Relaxed structures: SrHfS3

In SrHfS3, one Sr atom in 8 was replaced by K, Sc or Pb. All runs used one cell of 40 atoms, in which the atoms and the lattice relaxed.

SrHfS3 (Pnma), relaxed in r2SCAN:
{"group": "Pnma", "cell": {"a": 7.089, "b": 9.744, "c": 6.744}, "sites": [["Hf", "4a", 0, 0, 0], ["S", "4c", 0.0177, 0.75, 0.0942], ["S", "8d", 0.198, 0.5482, 0.694], ["Sr", "4c", 0.0769, 0.25, 0.4767]]}

SrHfS3 (Pnma), relaxed in PBEsol:
{"group": "Pnma", "cell": {"a": 7.046, "b": 9.647, "c": 6.65}, "sites": [["Hf", "4a", 0, 0, 0], ["S", "4c", 0.017, 0.75, 0.0957], ["S", "8d", 0.1964, 0.5491, 0.6912], ["Sr", "4c", 0.0814, 0.25, 0.4743]]}

SrHfS3 (Pnma), relaxed in r2SCAN+rVV10:
{"group": "Pnma", "cell": {"a": 7.07, "b": 9.71, "c": 6.704}, "sites": [["Hf", "4a", 0, 0, 0], ["S", "4c", 0.0171, 0.75, 0.0951], ["S", "8d", 0.1969, 0.5484, 0.6922], ["Sr", "4c", 0.0785, 0.25, 0.4759]]}

K substituting for Sr in SrHfS3 (Pnma), 1 in 8, relaxed in r2SCAN:
40
Lattice="-7.0933 0 -6.7423 7.0891 0 -6.7379 -0.0021 -9.7663 -6.7401" pbc="T T T"
S -1.459 -9.367 -18.208
K 0.462 -7.325 -16.981
Hf 3.516 -9.752 -16.842
S -0.11 -7.325 -13.986
Hf -7.079 -9.762 -13.476
Hf 0.003 -9.764 -13.481
Hf 0.003 -4.885 -13.481
Sr -3.005 -7.325 -13.3
Sr 4.099 -7.325 -13.343
S 0.123 -2.443 -12.849
S -4.909 -9.373 -12.221
S 2.148 -9.301 -12.179
S -4.909 -5.276 -12.221
S 2.148 -5.349 -12.179
S 5.635 -5.283 -11.466
S -1.404 -9.339 -11.401
S -1.404 -5.311 -11.401
S -3.443 -2.44 -10.715
S 3.648 -2.443 -10.713
Sr 0.533 -7.325 -10.3
Hf 3.546 -9.763 -10.115
Hf -3.573 -4.898 -10.104
Hf 3.546 -4.886 -10.115
Sr -0.563 -2.436 -9.958
S -3.631 -7.325 -9.506
S 3.413 -7.325 -9.47
S -5.677 -4.378 -8.782
S 1.387 -4.416 -8.826
S 1.414 -0.505 -8.78
S -2.139 -4.414 -8.051
S 4.953 -4.433 -8.046
S -2.138 -0.45 -8.048
S 4.952 -0.469 -8.049
S -0.108 -7.325 -7.38
Sr 3.007 -2.451 -6.884
Sr -4.084 -2.432 -6.887
Hf 0.015 -4.888 -6.734
S 0.125 -2.44 -6.109
Sr -0.561 -2.447 -3.218
S 1.39 -0.467 -2.085

K substituting for Sr in SrHfS3 (Pnma), 1 in 8, relaxed in PBEsol:
40
Lattice="-7.0461 0 -6.6436 7.0408 0 -6.6381 -0.0026 -9.6793 -6.6409" pbc="T T T"
S -1.437 -9.275 -17.923
K 0.482 -7.259 -16.736
Hf 3.494 -9.669 -16.594
S -0.094 -7.259 -13.77
Hf -7.031 -9.673 -13.285
Hf 0.004 -4.837 -13.282
Sr -2.951 -7.259 -13.077
Sr 4.102 -7.259 -13.14
S 0.113 -2.418 -12.651
S -4.86 -9.292 -12.064
S -4.86 -5.227 -12.064
S 2.151 -9.215 -12.024
S 2.151 -5.304 -12.024
S 5.609 -5.244 -11.279
S -1.38 -9.259 -11.209
S -1.38 -5.26 -11.209
S -3.431 -2.416 -10.561
S 3.613 -2.423 -10.558
Sr 0.559 -7.259 -10.18
Hf 3.522 -9.672 -9.967
Hf -3.546 -4.85 -9.956
Hf 3.522 -4.847 -9.967
Sr -0.594 -2.414 -9.797
S -3.602 -7.259 -9.368
S 3.387 -7.259 -9.311
S 1.362 -4.367 -8.719
S -5.654 -4.325 -8.671
S 1.389 -0.515 -8.669
S -2.142 -4.369 -7.909
S 4.905 -4.392 -7.905
S 4.901 -0.471 -7.906
S -2.139 -0.447 -7.907
S -0.1 -7.259 -7.292
Sr -4.089 -2.408 -6.798
Sr 2.954 -2.432 -6.796
Hf 0.015 -4.846 -6.642
Hf 0.006 -0.003 -6.641
S 0.115 -2.422 -6.01
Sr -0.591 -2.426 -3.156
S 1.365 -0.473 -2.078

K substituting for Sr in SrHfS3 (Pnma), 1 in 8, relaxed in r2SCAN+rVV10:
40
Lattice="-7.0762 0 -6.6959 7.0722 0 -6.6917 -0.002 -9.7327 -6.6938" pbc="T T T"
S -1.44 -9.327 -18.064
K 0.486 -7.3 -16.876
Hf 3.508 -9.718 -16.726
S -0.102 -7.3 -13.903
Hf -7.063 -9.728 -13.385
Hf 0.001 -9.73 -13.392
Hf 0.001 -4.869 -13.392
Sr -2.983 -7.3 -13.2
Sr 4.101 -7.3 -13.24
S 0.118 -2.434 -12.756
S -4.89 -9.339 -12.148
S 2.152 -9.271 -12.109
S -4.89 -5.26 -12.148
S 2.152 -5.328 -12.109
S 5.636 -5.272 -11.368
S -1.392 -9.305 -11.31
S -1.392 -5.294 -11.31
S -3.437 -2.432 -10.647
S 3.638 -2.435 -10.645
Sr 0.544 -7.3 -10.237
Hf 3.539 -9.728 -10.048
Hf -3.564 -4.881 -10.034
Hf 3.539 -4.871 -10.048
Sr -0.574 -2.431 -9.884
S -3.619 -7.3 -9.432
S 3.406 -7.3 -9.398
S 1.377 -4.401 -8.776
S -5.675 -4.36 -8.737
S 1.399 -0.506 -8.735
S -2.145 -4.397 -7.98
S 4.931 -4.414 -7.976
S -2.143 -0.452 -7.978
S 4.929 -0.469 -7.978
S -0.107 -7.3 -7.337
Sr -4.089 -2.424 -6.845
Sr 2.985 -2.442 -6.843
Hf 0.013 -4.871 -6.689
S 0.12 -2.432 -6.062
Sr -0.572 -2.435 -3.19
S 1.379 -0.466 -2.082

Sc substituting for Sr in SrHfS3 (Pnma), 1 in 8, relaxed in r2SCAN:
40
Lattice="-7.0901 0 -6.6941 7.0462 0 -6.648 -0.0219 -9.6813 -6.671" pbc="T T T"
S -1.293 -9.06 -17.811
Sc 0.627 -7.261 -17.04
Hf -3.567 -9.68 -16.68
Hf 3.455 -9.665 -16.657
S -0.126 -7.261 -14.351
Hf -0.04 -9.663 -13.383
Hf -0.04 -4.859 -13.383
Hf 7.001 -9.666 -13.293
Sr -2.985 -7.261 -13.279
Sr 4.046 -7.261 -13.128
S 0.052 -2.414 -12.71
S 2.095 -9.232 -12.052
S 2.095 -5.29 -12.052
S -5.058 -9.032 -11.979
S -5.058 -5.49 -11.979
S -1.454 -9.133 -11.326
S -1.454 -5.389 -11.326
S 5.797 -5.462 -11.117
S -3.404 -2.433 -10.672
S 3.664 -2.408 -10.649
Sr 0.545 -7.261 -10.145
Hf -3.591 -4.857 -10.009
Hf 3.523 -4.842 -9.986
Sr -0.575 -2.48 -9.821
S 3.381 -7.261 -9.417
S -3.994 -7.261 -9.319
S -5.698 -4.302 -8.753
S 1.407 -4.4 -8.664
S 1.37 -0.539 -8.73
S -2.18 -4.443 -7.938
S 4.888 -4.355 -7.917
S -2.181 -0.485 -7.94
S 4.889 -0.397 -7.914
S -0.174 -7.261 -7.318
Sr -4.127 -2.456 -6.856
Sr 2.941 -2.385 -6.833
Hf -0.045 -4.856 -6.645
S 0.074 -2.426 -6.039
Sr -0.553 -2.36 -3.15
S 1.429 -0.441 -1.993

Sc substituting for Sr in SrHfS3 (Pnma), 1 in 8, relaxed in PBEsol:
40
Lattice="-7.0426 0 -6.6002 6.9924 0 -6.5477 -0.0251 -9.5903 -6.574" pbc="T T T"
S -1.268 -8.973 -17.52
Sc 0.634 -7.193 -16.799
Hf 3.419 -9.562 -16.415
S -0.124 -7.193 -14.16
Hf -0.053 -9.566 -13.187
Hf -0.053 -4.82 -13.187
Hf 6.943 -9.579 -13.092
Sr -2.944 -7.193 -13.098
Sr 4.045 -7.193 -12.903
S 0.028 -2.399 -12.525
S 2.084 -9.147 -11.895
S 2.084 -5.238 -11.895
S -5.008 -8.936 -11.832
S -5.008 -5.45 -11.832
S -1.436 -9.03 -11.14
S -1.436 -5.355 -11.14
S 5.775 -5.412 -10.92
S -3.39 -2.418 -10.524
S 3.628 -2.377 -10.498
Sr 0.57 -7.193 -9.994
Hf -3.573 -4.823 -9.867
Hf 3.5 -4.788 -9.852
Hf -3.518 -0.007 -9.879
Sr -0.602 -2.465 -9.66
S 3.381 -7.193 -9.306
S -3.975 -7.193 -9.155
S -5.684 -4.268 -8.657
S 1.387 -4.36 -8.551
S 1.333 -0.527 -8.631
S -2.183 -4.402 -7.803
S 4.832 -4.312 -7.779
S -2.185 -0.483 -7.805
S 4.834 -0.393 -7.776
S -0.166 -7.193 -7.201
Sr -4.133 -2.433 -6.774
Sr 2.884 -2.362 -6.747
Hf -0.049 -4.807 -6.545
S 0.053 -2.397 -5.951
Sr -0.577 -2.33 -3.086
S 1.413 -0.435 -1.977

Sc substituting for Sr in SrHfS3 (Pnma), 1 in 8, relaxed in r2SCAN+rVV10:
40
Lattice="-7.0737 0 -6.6521 7.0277 0 -6.604 -0.023 -9.6475 -6.628" pbc="T T T"
S -1.282 -9.029 -17.682
Sc 0.628 -7.236 -16.916
Hf 3.444 -9.628 -16.551
S -0.129 -7.236 -14.263
Hf -0.044 -9.629 -13.295
Hf -0.044 -4.842 -13.295
Hf 6.981 -9.632 -13.208
Sr -2.97 -7.236 -13.193
Sr 4.049 -7.236 -13.032
S 0.042 -2.408 -12.624
S 2.095 -9.199 -11.988
S 2.095 -5.272 -11.988
S -5.036 -9.002 -11.919
S -5.036 -5.47 -11.919
S -1.442 -9.096 -11.239
S -1.442 -5.375 -11.239
S 5.792 -5.442 -11.03
S -3.398 -2.426 -10.609
S 3.653 -2.398 -10.585
Sr 0.558 -7.236 -10.083
Hf -3.584 -4.843 -9.947
Hf 3.516 -4.823 -9.926
Hf -3.535 -0.001 -9.95
Sr -0.585 -2.473 -9.751
S 3.382 -7.236 -9.359
S -3.978 -7.236 -9.248
S -5.696 -4.291 -8.713
S 1.355 -0.532 -8.689
S 1.396 -4.385 -8.622
S -2.186 -4.424 -7.872
S 4.864 -4.341 -7.852
S -2.186 -0.483 -7.876
S 4.865 -0.399 -7.848
S -0.173 -7.236 -7.277
Sr -4.133 -2.442 -6.818
Sr 2.918 -2.381 -6.794
Hf -0.047 -4.839 -6.604
S 0.065 -2.416 -5.996
Sr -0.562 -2.35 -3.123
S 1.419 -0.439 -1.994

Pb substituting for Sr in SrHfS3 (Pnma), 1 in 8, relaxed in r2SCAN:
40
Lattice="-7.0847 0 -6.7421 7.0838 0 -6.7411 -0.0005 -9.7434 -6.7416" pbc="T T T"
S -1.388 -9.265 -18.148
Pb 0.489 -7.308 -16.986
Hf 3.524 -9.739 -16.85
S -0.12 -7.308 -14.162
Hf -0.003 -4.863 -13.476
Sr -2.998 -7.308 -13.333
Sr 4.092 -7.308 -13.323
S 0.121 -2.433 -12.847
S -4.94 -9.279 -12.184
S 2.141 -9.273 -12.178
S -4.94 -5.336 -12.184
S 2.141 -5.342 -12.178
S -1.405 -9.263 -11.425
S -1.405 -5.352 -11.425
S 5.696 -5.35 -11.406
S -3.411 -2.435 -10.75
S 3.674 -2.437 -10.749
Sr 0.549 -7.308 -10.272
Hf -3.56 -4.876 -10.109
Hf 3.542 -4.87 -10.11
Hf -3.542 -0.002 -10.11
Sr -0.547 -2.44 -9.953
S -3.682 -7.308 -9.47
S 3.419 -7.308 -9.483
S -5.678 -4.382 -8.799
S 1.405 -4.401 -8.807
S 1.406 -0.49 -8.798
S -2.138 -4.409 -8.046
S 4.945 -4.404 -8.048
S -2.139 -0.468 -8.049
S 4.946 -0.463 -8.046
S -0.127 -7.308 -7.393
Sr -4.084 -2.435 -6.897
Sr 3 -2.436 -6.896
Hf 0.007 -9.737 -6.747
Hf 0.007 -4.878 -6.747
Hf -0.003 -0.008 -6.735
S 0.121 -2.439 -6.106
Sr -0.546 -2.432 -3.211
S 1.406 -0.47 -2.065

Pb substituting for Sr in SrHfS3 (Pnma), 1 in 8, relaxed in PBEsol:
40
Lattice="-7.034 0 -6.6534 7.0322 0 -6.6514 -0.0009 -9.6489 -6.6524" pbc="T T T"
S -1.366 -9.17 -17.89
Pb 0.535 -7.237 -16.785
Hf 3.497 -9.644 -16.625
S -0.108 -7.237 -13.984
Hf -0.005 -4.819 -13.296
Sr -2.947 -7.237 -13.15
Sr 4.089 -7.237 -13.124
S 0.112 -2.409 -12.669
S -4.898 -9.169 -12.035
S 2.136 -9.178 -12.032
S -4.898 -5.304 -12.035
S 2.136 -5.295 -12.032
S -1.387 -9.165 -11.257
S -1.387 -5.309 -11.257
S 5.668 -5.303 -11.237
S -3.395 -2.414 -10.618
S 3.638 -2.411 -10.617
Sr 0.571 -7.237 -10.151
Hf -3.535 -4.83 -9.973
Hf 3.517 -4.821 -9.976
Hf -3.516 -0.003 -9.977
Sr -0.571 -2.417 -9.808
S 3.401 -7.237 -9.353
S -3.639 -7.237 -9.328
S 1.384 -4.35 -8.706
S -5.654 -4.336 -8.701
S 1.379 -0.489 -8.7
S -2.136 -4.357 -7.923
S 4.895 -4.354 -7.923
S -2.138 -0.47 -7.924
S 4.897 -0.468 -7.922
S -0.124 -7.237 -7.309
Sr -4.084 -2.413 -6.82
Sr 2.949 -2.411 -6.819
Hf 0.004 -9.643 -6.659
Hf 0.004 -4.83 -6.659
Hf -0.004 -0.006 -6.643
S 0.113 -2.416 -6.017
Sr -0.57 -2.408 -3.156
S 1.385 -0.474 -2.053

Pb substituting for Sr in SrHfS3 (Pnma), 1 in 8, relaxed in r2SCAN+rVV10:
40
Lattice="-7.0642 0 -6.7032 7.0631 0 -6.702 -0.0006 -9.708 -6.7026" pbc="T T T"
S -1.377 -9.231 -18.033
Pb 0.499 -7.281 -16.893
Hf 3.514 -9.703 -16.752
S -0.116 -7.281 -14.084
Hf -0.004 -4.846 -13.398
Sr -2.98 -7.281 -13.251
Sr 4.091 -7.281 -13.239
S 0.117 -2.424 -12.767
S -4.919 -9.242 -12.123
S 2.142 -9.237 -12.118
S -4.919 -5.32 -12.123
S 2.142 -5.325 -12.118
S -1.394 -9.227 -11.347
S -1.394 -5.335 -11.347
S 5.687 -5.331 -11.33
S -3.405 -2.427 -10.694
S 3.659 -2.427 -10.693
Sr 0.558 -7.281 -10.218
Hf 3.532 -4.852 -10.053
Hf -3.532 -0.002 -10.053
Hf -3.549 -4.859 -10.05
Sr -0.556 -2.431 -9.89
S -3.668 -7.281 -9.407
S 3.414 -7.281 -9.423
S -5.671 -4.365 -8.759
S 1.394 -4.383 -8.767
S 1.393 -0.489 -8.758
S -2.14 -4.39 -7.989
S 4.923 -4.386 -7.991
S -2.141 -0.468 -7.991
S 4.924 -0.464 -7.988
S -0.123 -7.281 -7.357
Sr -4.083 -2.427 -6.862
Sr 2.981 -2.427 -6.862
Hf 0.007 -9.702 -6.708
Hf 0.007 -4.86 -6.708
Hf -0.003 -0.008 -6.696
S 0.118 -2.43 -6.064
Sr -0.555 -2.423 -3.187
S 1.394 -0.471 -2.065
